Crystal record: NiCu3Ga2 (P-3m1)

NiCu3Ga2 was derived from NiCu3Al2 (P-3m1; itself made from Al by substitution) by replacing Al by Ga.

How was it computed?
Our DFT code relaxed the cell in r2SCAN, with our DFT code's soft PAW datasets, plane waves to 500 eV, Gaussian smearing of 0.1 eV. A copy was also relaxed with the hybrid HSE06 (our DFT code) and PBEsol (our DFT code).

Computing times, on virtual CPUs of a shared AMD EPYC server
Method | k-points | One run
r2SCAN (our DFT code) | 16×16×3 | 41 s on 1 CPU
PBEsol (our DFT code) | 16×16×3 | 37 s on 1 CPU
MS2 (VASP) | 16×16×3 | not given
OFR2 (VASP) | 16×16×3 | not given
HSE06 (our DFT code) | 13×13×3 | 66 s on 6 CPUs
RPA@r2SCAN (VASP) | n/a | not given
PBEsol+DMFT (w2dynamics) | 22×22×4 | not given
One run is the wall time to compute the 6-atom cell from scratch, at fixed geometry with those k-points, plus any analysis of its bands, orbitals and charges, which differs between methods. The RPA's time for a cell covers about twenty starts of its program, on the primitive cell and several k-meshes, which count as one run. DMFT's k-points and times are for primitive cells, which can have fewer atoms, and one run covers its bands and all the iterations of its loop.

The properties listed below are for a state with no moment on Ni. HSE06 tends to make a metal's bands too wide and its moments too large, so a GGA is often nearer to measurement. The density of states is a broadened average over interpolated bands, and can be 20% or more from the value at the Fermi level itself.

What does the calculation predict?
Formation energy (eV/atom): r2SCAN gives 0.072, HSE06 gives 0.075, PBEsol gives 0.031
Volume per atom (Å³): r2SCAN gives 12.56, HSE06 gives 13.01, PBEsol gives 12.44
Bulk modulus (GPa): HSE06 gives 114, PBEsol gives 138
Density of states at E_F (states/eV per atom): r2SCAN gives 0.50, HSE06 gives 0.38, PBEsol gives 0.52
Shear modulus (GPa): PBEsol gives 35
Debye temperature from elasticity (K): PBEsol gives 293

It has no band gap in r2SCAN. It has none in HSE06 either. Dynamical mean-field theory (PBEsol+DMFT in w2dynamics; U = 8.5 eV and J = 0.93 eV on Ni d) describes the paramagnet at 600 K. Such results depend on U and J. The paramagnet is a Fermi liquid. It has a mass enhancement of 1.6 and no large unscreened d moment.

What is known of its stability?
At 0 K, r2SCAN finds no imaginary vibration at the zone centre. In r2SCAN it is unstable against its elements. The RPA's numerical error is about 5 meV per atom in a crystal with a clear gap and 15 in one without, or at times three times that, so it doesn't resolve smaller differences. Its formation energies count from magnetic elements whose own energies can be 0.1 to 0.2 eV per atom off. In RPA@r2SCAN (VASP), at the r2SCAN geometry, this crystal's formation energy from the elements is 0.036 eV/atom.

Where are the atoms?
data_NiCu3Ga2
_symmetry_space_group_name_H-M 'P-3m1'
_symmetry_Int_Tables_number 164
_cell_length_a 2.666
_cell_length_b 2.666
_cell_length_c 12.244
_cell_angle_alpha 90
_cell_angle_beta 90
_cell_angle_gamma 120
loop_
_atom_site_label
_atom_site_fract_x
_atom_site_fract_y
_atom_site_fract_z
Ga1 0.6667 0.3333 0.3286
Ni1 0 0 0
Cu1 0.3333 0.6667 0.1591
Cu2 0 0 0.5